Crystal record: AgFePO4 (P21/c)

The starting structure is that of AgZnPO4 (P21/c), with Zn replaced by Fe.

Method
VASP relaxed the atoms and the lattice in PBE+U, with PBE PAW potentials (O, P, Fe_pv, Ag), a 520 eV cutoff, Gaussian smearing of 0.05 eV, U = 5.3 eV on Fe d and 5×2×3 k-points along the computed cell's own vectors. r2SCAN was run once at that geometry, with no U, from the same starting spins. The spins are collinear and spin–orbit coupling is left out, so no moment has an orbital part. An atom's moment is the part within a sphere round it, so the atoms' moments needn't add up to the cell's. In a test, such moments on V to Ni lay typically 0.2 to 0.4 μB from measured ordered moments. In a test, a search of spin orders like the one below ended with antiparallel spins for three in four known antiferromagnets, and with parallel ones for seven in eight ferromagnets.

Computing times, on virtual CPUs of a shared Intel Xeon server
Method | k-points | Work | Runs | Total CPU time
PBE+U (VASP) | 5×2×3 | 1 cell of 28 atoms, relaxed | 15 | 21 h
r2SCAN (VASP) | 5×2×3 | 1 cell of 28 atoms, fixed geometry | 1 | 1.8 h
A total includes any relaxation, mostly from another method's geometry, and further runs for band edges, spin states, other properties or references, whose cells and meshes can differ.

The PBE+U formation energy is against the pure elements, each relaxed by the same method but with no U on Fe. It includes the fitted corrections of Wang et al. (2021) that the Materials Project uses: −0.687 eV for each O and −2.256 eV for each Fe. In a test on known compounds, such values lay typically 0.05 eV per atom from measured enthalpies, and over 0.18 in one case of ten. It doesn't show whether the crystal is stable against other compounds.

Structure
The crystal is monoclinic (P21/c). Its 28-atom cell in extended XYZ format, in Å:
28
Lattice="5.3159 0 -0.1175 0 10.7998 0 -5.4248 0 7.5062" pbc="T T T"
O -0.365 3.968 1.462
O -3.077 1.432 5.215
O 0.256 6.831 5.927
O 2.969 9.368 2.174
O 1.432 5.784 1.734
O -1.28 10.415 5.487
O -1.541 5.016 5.654
O 1.171 0.384 1.901
O 1.839 3.776 0.236
O -0.874 1.624 3.989
O -1.948 7.024 7.153
O 0.765 9.176 3.4
O 1.733 3.514 2.796
O -0.979 1.886 6.549
O -1.842 7.286 4.593
O 0.87 8.914 0.84
P 1.173 4.249 1.547
P -1.539 1.151 5.3
P -1.282 6.551 5.842
P 1.43 9.649 2.089
Fe -1.643 3.689 7.204
Fe 1.069 1.711 3.451
Fe 1.534 7.111 0.185
Fe -1.178 9.089 3.938
Ag -1.289 4.291 3.535
Ag -4.002 1.109 7.288
Ag 1.18 6.508 3.854
Ag 3.893 9.691 0.101

Spin moments in μB, in the same order of atoms:
PBE+U: 0.02 −0.02 −0.02 0.02 −0.02 0.02 0.02 −0.02 0.02 −0.02 −0.02 0.02 −0.02 0.02 0.02 −0.02 0.00 0.00 0.00 0.00 3.74 −3.74 −3.74 3.74 0.00 0.00 0.00 0.00
r2SCAN: 0.04 −0.04 −0.04 0.04 −0.04 0.04 0.04 −0.04 0.04 −0.04 −0.04 0.04 −0.04 0.04 0.04 −0.04 0.00 0.00 0.00 0.00 3.63 −3.63 −3.63 3.63 0.00 0.00 0.00 0.00

Results
Property | Method and value
Net spin moment of the 28-atom cell | PBE+U gives 0.00 μB, r2SCAN gives 0.00 μB
Formation energy | PBE+U gives −1.961 eV/atom
Volume | PBE+U gives 15.14 Å³ per atom

In PBE+U the state given has antiparallel spins that cancel, and a gap at the computed k-points. Its spins started with sizes of 5 μB on Fe. The crystal was first relaxed from a start with parallel spins, and two other patterns of signs were then tried at that geometry. The lower lay 1 meV per atom of Fe below the first state, so it was relaxed in its turn and is the one given. The first had parallel spins, with a net moment of 16.00 μB for this cell. So small a difference leaves the true order open. The relaxation kept the symmetry of the atoms and their starting spins. Any distortions of under 0.02 Å were then averaged out.